Relaxed structures: SiC

In SiC, every Si atom was replaced by Ti, Sn or Hf. Each began in the structure of SiC, and the atoms and the lattice relaxed within its symmetry.

HfC (P3m1), unstable to distortion according to a learned potential, relaxed in rVV10:
{"group": "P3m1", "cell": {"a": 3.252, "c": 9.641}, "sites": [["C", "1a", 0, 0, 0.4646], ["C", "1b", "1/3", "2/3", 0.1783], ["C", "1c", "2/3", "1/3", 0.117], ["Hf", "1a", 0, 0, 0.679], ["Hf", "1b", "1/3", "2/3", 0.9501], ["Hf", "1c", "2/3", "1/3", 0.361]]}
